Relaxed structures: SnSbAs2

In SnSbAs2, one Sn atom in 7 was replaced by Al, Pb or Bi. All runs used one cell of 28 atoms, in which the atoms and the lattice relaxed.

SnSbAs2 (R3m), relaxed in rVV10 (our DFT code):
{"group": "R3m", "cell": {"a": 4.053, "c": 23.45}, "sites": [["As", "3a", 0, 0, 0.2457], ["As", "3a", 0, 0, 0.4126], ["Sb", "3a", 0, 0, 0.8102], ["Sn", "3a", 0, 0, 0.975]]}

SnSbAs2 (R3m), relaxed in vdW-DF2 (VASP) (doubtful: it relaxed to a cell whose proportions differ from the given one's by over 8%):
{"group": "R3m", "cell": {"a": 4.161, "c": 26.229}, "sites": [["As", "3a", 0, 0, 0.5843], ["As", "3a", 0, 0, 0.7484], ["Sb", "3a", 0, 0, 0.1941], ["Sn", "3a", 0, 0, 0.0298]]}

Al substituting for Sn in SnSbAs2 (R3m), 1 in 7, relaxed in r2SCAN+rVV10 (our DFT code):
{"group": "R3", "cell": {"a": 10.445, "c": 23.245}, "sites": [["Al", "3a", 0, 0, 0.3493], ["As", "3a", 0, 0, 0.6774], ["As", "3a", 0, 0, 0.8439], ["As", "9b", 0.0471, 0.8087, 0.51], ["As", "9b", 0.0513, 0.798, 0.3439], ["As", "9b", 0.1371, 0.4215, 0.8417], ["As", "9b", 0.1458, 0.4298, 0.677], ["Sb", "3a", 0, 0, 0.2295], ["Sb", "9b", 0.043, 0.8054, 0.9078], ["Sb", "9b", 0.1448, 0.4291, 0.2411], ["Sn", "9b", 0.0506, 0.8134, 0.0739], ["Sn", "9b", 0.1401, 0.4312, 0.4062]]}

Al substituting for Sn in SnSbAs2 (R3m), 1 in 7, relaxed in rVV10 (our DFT code):
{"group": "R3", "cell": {"a": 10.709, "c": 23.843}, "sites": [["Al", "3a", 0, 0, 0.3522], ["As", "3a", 0, 0, 0.6784], ["As", "3a", 0, 0, 0.8445], ["As", "9b", 0.0473, 0.8086, 0.5097], ["As", "9b", 0.0512, 0.8005, 0.3439], ["As", "9b", 0.1372, 0.4222, 0.8425], ["As", "9b", 0.1465, 0.4292, 0.6772], ["Sb", "3a", 0, 0, 0.2308], ["Sb", "9b", 0.0432, 0.8055, 0.9072], ["Sb", "9b", 0.1449, 0.4298, 0.2402], ["Sn", "9b", 0.0521, 0.8136, 0.073], ["Sn", "9b", 0.1396, 0.4302, 0.4058]]}

Al substituting for Sn in SnSbAs2 (R3m), 1 in 7, relaxed in vdW-DF2 (VASP):
{"group": "R3", "cell": {"a": 10.97, "c": 26.362}, "sites": [["Al", "3a", 0, 0, 0.3469], ["As", "3a", 0, 0, 0.6851], ["As", "3a", 0, 0, 0.8471], ["As", "9b", 0.0467, 0.8078, 0.5128], ["As", "9b", 0.0507, 0.8025, 0.345], ["As", "9b", 0.137, 0.4227, 0.8465], ["As", "9b", 0.1475, 0.4282, 0.6826], ["Sb", "3a", 0, 0, 0.2307], ["Sb", "9b", 0.0446, 0.8072, 0.9039], ["Sb", "9b", 0.1449, 0.4305, 0.2372], ["Sn", "9b", 0.0551, 0.8116, 0.0682], ["Sn", "9b", 0.1384, 0.4244, 0.4021]]}

Al substituting for Sn in SnSbAs2 (R3m), 1 in 7, relaxed in LDA (CP2K):
{"group": "R3", "cell": {"a": 10.364, "c": 22.294}, "sites": [["Al", "3a", 0, 0, 0.6426], ["As", "3a", 0, 0, 0.1584], ["As", "3a", 0, 0, 0.3255], ["As", "9b", 0.048, 0.2376, 0.9921], ["As", "9b", 0.049, 0.2434, 0.8272], ["As", "9b", 0.1309, 0.7181, 0.324], ["As", "9b", 0.1424, 0.7141, 0.1597], ["Sb", "3a", 0, 0, 0.7675], ["Sb", "9b", 0.0484, 0.2374, 0.4247], ["Sb", "9b", 0.1379, 0.7094, 0.7577], ["Sn", "9b", 0.0422, 0.2335, 0.2581], ["Sn", "9b", 0.1465, 0.7152, 0.5904]]}

Pb substituting for Sn in SnSbAs2 (R3m), 1 in 7, relaxed in r2SCAN+rVV10 (our DFT code):
{"group": "R3", "cell": {"a": 10.479, "c": 22.664}, "sites": [["As", "3a", 0, 0, 0.1606], ["As", "3a", 0, 0, 0.3275], ["As", "9b", 0.0455, 0.2373, 0.9924], ["As", "9b", 0.0479, 0.2384, 0.8259], ["As", "9b", 0.1375, 0.7159, 0.3299], ["As", "9b", 0.1394, 0.714, 0.1589], ["Pb", "3a", 0, 0, 0.5934], ["Sb", "3a", 0, 0, 0.7601], ["Sb", "9b", 0.0485, 0.2384, 0.4267], ["Sb", "9b", 0.1441, 0.7151, 0.76], ["Sn", "9b", 0.049, 0.238, 0.2624], ["Sn", "9b", 0.14, 0.7127, 0.5951]]}

Pb substituting for Sn in SnSbAs2 (R3m), 1 in 7, relaxed in rVV10 (our DFT code):
{"group": "R3", "cell": {"a": 10.752, "c": 23.304}, "sites": [["As", "3a", 0, 0, 0.1598], ["As", "3a", 0, 0, 0.3266], ["As", "9b", 0.0457, 0.2373, 0.9918], ["As", "9b", 0.0478, 0.2382, 0.8253], ["As", "9b", 0.1386, 0.7155, 0.3289], ["As", "9b", 0.14, 0.7142, 0.1584], ["Pb", "3a", 0, 0, 0.593], ["Sb", "3a", 0, 0, 0.7604], ["Sb", "9b", 0.0485, 0.2384, 0.4274], ["Sb", "9b", 0.1444, 0.7153, 0.7606], ["Sn", "9b", 0.0492, 0.2385, 0.2634], ["Sn", "9b", 0.14, 0.713, 0.5961]]}

Pb substituting for Sn in SnSbAs2 (R3m), 1 in 7, relaxed in vdW-DF2 (VASP) (doubtful: it relaxed to a cell whose proportions differ from the given one's by over 8%):
{"group": "R3", "cell": {"a": 11.025, "c": 26.214}, "sites": [["As", "3a", 0, 0, 0.1562], ["As", "3a", 0, 0, 0.3208], ["As", "9b", 0.0459, 0.2371, 0.9865], ["As", "9b", 0.0468, 0.2371, 0.8218], ["As", "9b", 0.1418, 0.7146, 0.1549], ["As", "9b", 0.1426, 0.7139, 0.3218], ["Pb", "3a", 0, 0, 0.5927], ["Sb", "3a", 0, 0, 0.7642], ["Sb", "9b", 0.0484, 0.2385, 0.4317], ["Sb", "9b", 0.1445, 0.7155, 0.7654], ["Sn", "9b", 0.0502, 0.2399, 0.2696], ["Sn", "9b", 0.1399, 0.7136, 0.6022]]}

Pb substituting for Sn in SnSbAs2 (R3m), 1 in 7, relaxed in LDA (CP2K):
{"group": "R3", "cell": {"a": 10.407, "c": 21.777}, "sites": [["As", "3a", 0, 0, 0.0436], ["As", "3a", 0, 0, 0.8774], ["As", "9b", 0.0464, 0.2379, 0.7091], ["As", "9b", 0.0476, 0.2384, 0.543], ["As", "9b", 0.1384, 0.7157, 0.0456], ["As", "9b", 0.1395, 0.7141, 0.8758], ["Pb", "3a", 0, 0, 0.306], ["Sb", "3a", 0, 0, 0.4729], ["Sb", "9b", 0.0478, 0.2381, 0.1395], ["Sb", "9b", 0.1442, 0.7152, 0.4726], ["Sn", "9b", 0.0486, 0.238, 0.9733], ["Sn", "9b", 0.1411, 0.7134, 0.3063]]}

Bi substituting for Sn in SnSbAs2 (R3m), 1 in 7, relaxed in r2SCAN+rVV10 (our DFT code):
{"group": "R3", "cell": {"a": 10.434, "c": 23.495}, "sites": [["As", "3a", 0, 0, 0.6753], ["As", "3a", 0, 0, 0.8411], ["As", "9b", 0.0478, 0.8067, 0.3406], ["As", "9b", 0.0486, 0.8065, 0.5093], ["As", "9b", 0.1422, 0.4281, 0.841], ["As", "9b", 0.1429, 0.4279, 0.6759], ["Bi", "3a", 0, 0, 0.4038], ["Sb", "3a", 0, 0, 0.2366], ["Sb", "9b", 0.0493, 0.8119, 0.9051], ["Sb", "9b", 0.1422, 0.4282, 0.2379], ["Sn", "9b", 0.048, 0.8102, 0.0699], ["Sn", "9b", 0.1439, 0.429, 0.4029]]}

Bi substituting for Sn in SnSbAs2 (R3m), 1 in 7, relaxed in rVV10 (our DFT code):
{"group": "R3", "cell": {"a": 10.707, "c": 23.94}, "sites": [["As", "3a", 0, 0, 0.1584], ["As", "3a", 0, 0, 0.3251], ["As", "9b", 0.0475, 0.2385, 0.8252], ["As", "9b", 0.0483, 0.2388, 0.991], ["As", "9b", 0.1402, 0.7152, 0.1572], ["As", "9b", 0.1408, 0.7143, 0.326], ["Bi", "3a", 0, 0, 0.5959], ["Sb", "3a", 0, 0, 0.7631], ["Sb", "9b", 0.0471, 0.2383, 0.4288], ["Sb", "9b", 0.1451, 0.7158, 0.7616], ["Sn", "9b", 0.0481, 0.2376, 0.2641], ["Sn", "9b", 0.1436, 0.7147, 0.5971]]}

Bi substituting for Sn in SnSbAs2 (R3m), 1 in 7, relaxed in vdW-DF2 (VASP):
{"group": "R3", "cell": {"a": 10.993, "c": 26.474}, "sites": [["As", "3a", 0, 0, 0.0347], ["As", "3a", 0, 0, 0.8698], ["As", "9b", 0.0473, 0.2381, 0.5356], ["As", "9b", 0.0488, 0.2379, 0.7003], ["As", "9b", 0.1412, 0.7133, 0.0366], ["As", "9b", 0.1413, 0.7147, 0.8693], ["Bi", "3a", 0, 0, 0.3137], ["Sb", "3a", 0, 0, 0.479], ["Sb", "9b", 0.0474, 0.2378, 0.1466], ["Sb", "9b", 0.1438, 0.7143, 0.4796], ["Sn", "9b", 0.049, 0.239, 0.9831], ["Sn", "9b", 0.1431, 0.7157, 0.315]]}

Bi substituting for Sn in SnSbAs2 (R3m), 1 in 7, relaxed in LDA (CP2K):
{"group": "R3", "cell": {"a": 10.374, "c": 22.344}, "sites": [["As", "3a", 0, 0, 0.672], ["As", "3a", 0, 0, 0.8388], ["As", "9b", 0.0484, 0.8062, 0.3382], ["As", "9b", 0.0488, 0.8057, 0.5071], ["As", "9b", 0.1419, 0.4277, 0.8383], ["As", "9b", 0.1421, 0.4275, 0.6735], ["Bi", "3a", 0, 0, 0.4067], ["Sb", "3a", 0, 0, 0.2379], ["Sb", "9b", 0.05, 0.8127, 0.9074], ["Sb", "9b", 0.1418, 0.4282, 0.2399], ["Sn", "9b", 0.0476, 0.8099, 0.0728], ["Sn", "9b", 0.1449, 0.43, 0.4058]]}
